Relaxed structures: Hg4CdSe4Te

In Hg4CdSe4Te, a fraction x of the Cd atoms was replaced by Mg. Every composition used one cell of 20 atoms with 2 of these sites, and the atoms and the lattice relaxed.

Hg4CdSe4Te (started in Imm2), relaxed in SOGGA11 (VASP):
{"group": "C2", "cell": {"a": 6.46, "b": 32.251, "c": 4.567, "beta": 134.98}, "sites": [["Cd", "2a", 0, 0.8056, 0], ["Hg", "2a", 0, 0.1953, 0], ["Hg", "2a", 0, 0.4025, 0], ["Hg", "2a", 0, 0.5975, 0], ["Hg", "2a", 0, 0, 0], ["Se", "2b", 0, 0.0485, 0.5], ["Se", "2b", 0, 0.451, 0.5], ["Se", "2b", 0, 0.6461, 0.5], ["Se", "2b", 0, 0.8533, 0.5], ["Te", "2b", 0, 0.2502, 0.5]]}

Hg8MgCdSe8Te2 (C2), relaxed in PBEsol (VASP):
{"group": "C2", "cell": {"a": 6.221, "b": 30.815, "c": 6.222, "beta": 90.02}, "sites": [["Cd", "2b", 0, 0.6961, 0.5], ["Hg", "2a", 0, 0.0005, 0], ["Hg", "2a", 0, 0.4021, 0], ["Hg", "2a", 0, 0.5981, 0], ["Hg", "2a", 0, 0.8044, 0], ["Hg", "2b", 0, 0.0982, 0.5], ["Hg", "2b", 0, 0.3043, 0.5], ["Hg", "2b", 0, 0.5004, 0.5], ["Hg", "2b", 0, 0.9031, 0.5], ["Mg", "2a", 0, 0.1913, 0], ["Se", "4c", 0.2491, 0.8536, 0.749], ["Se", "4c", 0.2494, 0.4516, 0.7508], ["Se", "4c", 0.2499, 0.1475, 0.2498], ["Se", "4c", 0.25, 0.0494, 0.7498], ["Te", "4c", 0.2434, 0.2487, 0.7567]]}

Hg8MgCdSe8Te2 (C2), relaxed in SOGGA11 (VASP):
{"group": "C2", "cell": {"a": 6.44, "b": 32.144, "c": 6.441, "beta": 90.14}, "sites": [["Cd", "2b", 0, 0.695, 0.5], ["Hg", "2a", 0, 0.0005, 0], ["Hg", "2a", 0, 0.4021, 0], ["Hg", "2a", 0, 0.5986, 0], ["Hg", "2a", 0, 0.8036, 0], ["Hg", "2b", 0, 0.0986, 0.5], ["Hg", "2b", 0, 0.3036, 0.5], ["Hg", "2b", 0, 0.5004, 0.5], ["Hg", "2b", 0, 0.9023, 0.5], ["Mg", "2a", 0, 0.1934, 0], ["Se", "4c", 0.2447, 0.1483, 0.2447], ["Se", "4c", 0.2497, 0.5497, 0.2504], ["Se", "4c", 0.2497, 0.8532, 0.7497], ["Se", "4c", 0.25, 0.4515, 0.7502], ["Te", "4c", 0.2446, 0.2483, 0.7554]]}

Hg4MgSe4Te (started in Imm2), relaxed in SOGGA11 (VASP):
{"group": "C2", "cell": {"a": 6.419, "b": 32.057, "c": 4.528, "beta": 134.86}, "sites": [["Hg", "2a", 0, 0.1974, 0], ["Hg", "2a", 0, 0.4003, 0], ["Hg", "2a", 0, 0.5981, 0], ["Hg", "2a", 0, 0.9992, 0], ["Mg", "2a", 0, 0.8061, 0], ["Se", "2b", 0, 0.0485, 0.5], ["Se", "2b", 0, 0.4495, 0.5], ["Se", "2b", 0, 0.6475, 0.5], ["Se", "2b", 0, 0.8502, 0.5], ["Te", "2b", 0, 0.2532, 0.5]]}
